Triclinic SnPb5O8 from first principles

SnPb5O8 was built from Sn3O4 (P21/c) by replacing 83.3% of the Sn by Pb in an ordered pattern.

How was it computed?
We optimised the atoms and lattice with plane-wave r2SCAN+rVV10 in VASP, keeping the symmetry. We then ran the hybrid HSE06 (VASP) on the result.

Computing times, on virtual CPUs of a shared Intel Xeon server
Method | k-points | One run
r2SCAN+rVV10 (VASP) | 3×5×4 | 3.6 min on 6 CPUs
mBJ (VASP) | 3×5×4 | 6.3 min on 1 CPU
M06-HF (VASP) | 2×3×3 | 16 min on 16 CPUs
HSE06 (VASP) | 2×3×3 | 10 min on 16 CPUs
One run is the wall time to compute the 14-atom cell from scratch, at fixed geometry with those k-points, plus any analysis of its bands, orbitals and charges, which differs between methods. Semilocal runs correct the energies, forces and stresses of HSE06 (VASP) for a coarse k-mesh, and a single run's time leaves them out.

Spin-orbit coupling is left out of the properties listed below, though the crystal holds Pb. The HSE06 k-mesh is coarse, which can put its gap about 0.05 eV off.

Where are the atoms?
The crystal is triclinic (P-1). Its primitive cell in fractional coordinates:
a, b, c = 8.318, 5.181, 5.803 Å; α, β, γ = 90.46°, 97.81°, 89.84°
O 0.0787 0.1715 0.7163
O 0.9213 0.8285 0.2837
O 0.9147 0.6897 0.7939
O 0.0853 0.3103 0.2061
O 0.2531 0.6289 0.5354
O 0.7469 0.3711 0.4646
O 0.7628 0.1416 0.9676
O 0.2372 0.8584 0.0324
Sn 0 0 0
Pb 0 0.5 0.5
Pb 0.3217 0.004 0.7042
Pb 0.6783 0.996 0.2958
Pb 0.6768 0.5085 0.8055
Pb 0.3232 0.4915 0.1945

What does the calculation predict?
Method | Band gap (eV) | Formation energy (eV/atom) | Volume per atom (Å³) | Harmonic-mean electron mass (m_e)
r2SCAN+rVV10 | 2.83 | −1.373 | 17.70 | 0.929
HSE06 | 3.48 | n/a | n/a | 0.814

In r2SCAN+rVV10 the gap is indirect; the valence edge is mainly O p; the conduction edge is mainly O p and Pb s. M06-HF typically makes a semiconductor's gap 4.5 eV too wide. The hybrid M06-HF in the program VASP disagrees on the band gap, giving 9.82 eV. Rev-vdW-DF2 in the program VASP disagrees on the harmonic-mean electron mass, giving 1.166 m_e. Local-orbital LDA in the program SIESTA has no result, as its relaxation didn't settle in 14 steps.

What is known of its stability?
Its r2SCAN+rVV10 energy of mixing from Sn3O4 and Pb3O4 in the P21/c structure is −108 meV/atom.